Relaxed structures: Mo4Se5S3

Sheets with different numbers of (001) layers were taken from layered Mo4Se5S3, stacked as in the bulk. Indices refer to the conventional cell of the ordered crystal (Cm). On the hexagonal axes of the simpler crystal in which Se and S aren't told apart, (001) is of the type {0001}. Each sheet stands free in vacuum, and its atoms and in-plane lattice relaxed.

Mo4Se5S3 (Cm), relaxed in r2SCAN+D3(BJ) (VASP):
{"group": "Cm", "cell": {"a": 11.258, "b": 6.505, "c": 7.454, "beta": 120.71}, "sites": [["Mo", "2a", 0.0003, 0, 0.9969], ["Mo", "2a", 0.4992, 0, 0.9973], ["Mo", "4b", 0.2483, 0.2476, 0.9969], ["S", "2a", 0.4118, 0, 0.2317], ["S", "4b", 0.0029, 0.2504, 0.7617], ["Se", "2a", 0.2431, 0, 0.7322], ["Se", "2a", 0.2436, 0.5, 0.7363], ["Se", "2a", 0.42, 0.5, 0.2571], ["Se", "4b", 0.1719, 0.2499, 0.2617]]}

Mo4Se5S3 (Cm), relaxed in PBE+D3(BJ) (GPAW):
{"group": "Cm", "cell": {"a": 11.181, "b": 6.461, "c": 7.298, "beta": 121.2}, "sites": [["Mo", "2a", 0.4991, 0, 0.9972], ["Mo", "2a", 0.4999, 0.5, 0.9962], ["Mo", "4b", 0.2483, 0.2476, 0.9969], ["S", "2a", 0.4148, 0, 0.2405], ["S", "4b", 0, 0.2506, 0.7531], ["Se", "2a", 0.2402, 0.5, 0.727], ["Se", "2a", 0.2402, 0, 0.7235], ["Se", "2a", 0.423, 0.5, 0.2665], ["Se", "4b", 0.175, 0.2498, 0.2706]]}

A sheet of Mo4Se5S3 (Cm), 1 layer, relaxed in r2SCAN+D3(BJ) (VASP):
12
Lattice="6.5001 0.0002 0 -3.2455 5.6318 0 0 0 16.4201" pbc="T T F"
Se 1.627 0.938 6.5
Se 3.253 3.755 6.534
S 4.875 0.938 6.705
S 0.003 3.756 6.705
Mo 0 0.017 8.208
Mo 3.25 0 8.212
Mo -1.608 2.808 8.214
Mo 1.613 2.807 8.208
S 1.627 0.938 9.708
Se 4.874 0.938 9.913
Se 0.003 3.756 9.913
Se 3.253 3.755 9.878

A sheet of Mo4Se5S3 (Cm), 1 layer, relaxed in PBE+D3(BJ) (GPAW):
12
Lattice="6.4551 0.0006 0 -3.2227 5.593 0 0 0 16.4201" pbc="T T F"
Se 1.616 0.931 6.486
Se 3.231 3.729 6.517
S 4.841 0.932 6.689
S 0.003 3.73 6.689
Mo 0 0.016 8.209
Mo 3.227 0 8.211
Mo -1.598 2.789 8.211
Mo 1.603 2.789 8.209
S 1.616 0.932 9.724
Se 4.84 0.932 9.927
Se 0.003 3.731 9.927
Se 3.231 3.729 9.895

A sheet of Mo4Se5S3 (Cm), 2 layers, relaxed in r2SCAN+D3(BJ) (VASP):
24
Lattice="6.5001 0.0001 0 -3.2456 5.6318 0 0 0 22.6726" pbc="T T F"
Se 1.628 0.937 6.405
Se 3.254 3.754 6.44
S 4.874 0.939 6.611
S 0.002 3.756 6.611
Mo 0.002 0.017 8.112
Mo 3.249 0.001 8.118
Mo -1.609 2.808 8.121
Mo 1.614 2.805 8.112
S 1.626 0.939 9.617
Se 4.878 0.936 9.814
Se 0.006 3.754 9.814
Se 3.249 3.757 9.783
Se 3.197 0.031 12.885
Se 4.831 2.842 12.858
S 6.456 0.029 13.048
S 1.58 2.84 13.048
Mo -0.045 1.904 14.558
Mo 3.203 1.922 14.558
Mo -1.684 4.712 14.558
Mo 1.596 4.712 14.555
S 4.832 2.842 16.057
Se 3.204 0.027 16.224
Se 6.45 0.028 16.258
Se 1.577 2.845 16.258

A sheet of Mo4Se5S3 (Cm), 2 layers, relaxed in PBE+D3(BJ) (GPAW):
24
Lattice="6.4551 0.0003 0 -3.223 5.5929 0 0 0 22.6726" pbc="T T F"
Se 1.618 0.93 6.473
Se 3.231 3.728 6.505
S 4.84 0.933 6.679
S 0.002 3.73 6.679
Mo 0.003 0.016 8.194
Mo 3.226 0.001 8.199
Mo -1.6 2.79 8.202
Mo 1.604 2.786 8.194
S 1.614 0.933 9.716
Se 4.845 0.929 9.909
Se 0.007 3.728 9.909
Se 3.224 3.733 9.882
Se 3.173 0.032 12.787
Se 4.799 2.823 12.766
S 6.413 0.03 12.95
S 1.569 2.819 12.95
Mo -0.043 1.89 14.475
Mo 3.181 1.908 14.477
Mo -1.672 4.68 14.477
Mo 1.584 4.68 14.468
S 4.8 2.822 15.991
Se 3.183 0.026 16.159
Se 6.404 0.028 16.19
Se 1.566 2.827 16.19
